Crystal record: ScZn3B (Pm-3m)

ScZn3B was derived from ScRh3B (Pm-3m) by replacing Rh by Zn.

VASP relaxed the cell in r2SCAN, with PBE PAW potentials (B, Sc_sv, Zn), a 520 eV cutoff, Gaussian smearing of 0.1 eV. A copy was also relaxed with PBE (VASP), the machine-learned potential PET-MAD-S 1.6 and PBEsol (GPAW).

Computing times, on virtual CPUs of a shared server
Method | k-points | One run
r2SCAN (VASP) | 9×9×9 | not given
r2SCAN (GPAW) | 9×9×9 | 3.7 min on 4 CPUs
PBE (VASP) | 9×9×9 | not given
PBEsol (GPAW) | 9×9×9 | 2.9 min on 2 CPUs
SCAN (VASP) | 9×9×9 | not given
PET-MAD-S 1.6 | n/a | under 1 s on 1 CPU
One run is the wall time to compute the 5-atom cell from scratch, at fixed geometry with those k-points, plus any analysis of its bands, orbitals and charges, which differs between methods.

A machine-learned potential finds that this structure, once disturbed, distorts and gains at least 308 meV per atom. The density of states is a broadened average over interpolated bands, and can be 20% or more from the value at the Fermi level itself.

{"space_group": "Pm-3m (No. 221)", "abc_angstrom": [4.181, 4.181, 4.181], "angles": [90, 90, 90], "sites": [["B", "1b", 0.5, 0.5, 0.5], ["Sc", "1a", 0, 0, 0], ["Zn", "3c", 0, 0.5, 0.5]]}

Formation energy (eV/atom): r2SCAN gives 0.206, PBE gives 0.215, PET-MAD-S 1.6 gives 0.142, PBEsol gives 0.193
Volume per atom (Å³): r2SCAN gives 14.62, PBE gives 15.07, PET-MAD-S 1.6 gives 14.50, PBEsol gives 14.26
Bulk modulus (GPa): PET-MAD-S 1.6 gives 91
Density of states at E_F (states/eV per atom): r2SCAN gives 0.59, PBE gives 0.65, PBEsol gives 0.59
Highest phonon at Γ (cm⁻¹): PBE gives 513, PET-MAD-S 1.6 gives 507

It has no band gap in r2SCAN.

At 0 K, PBE finds it unstable, with imaginary vibration at the zone centre (down to 138i cm⁻¹). In r2SCAN it is unstable against its elements.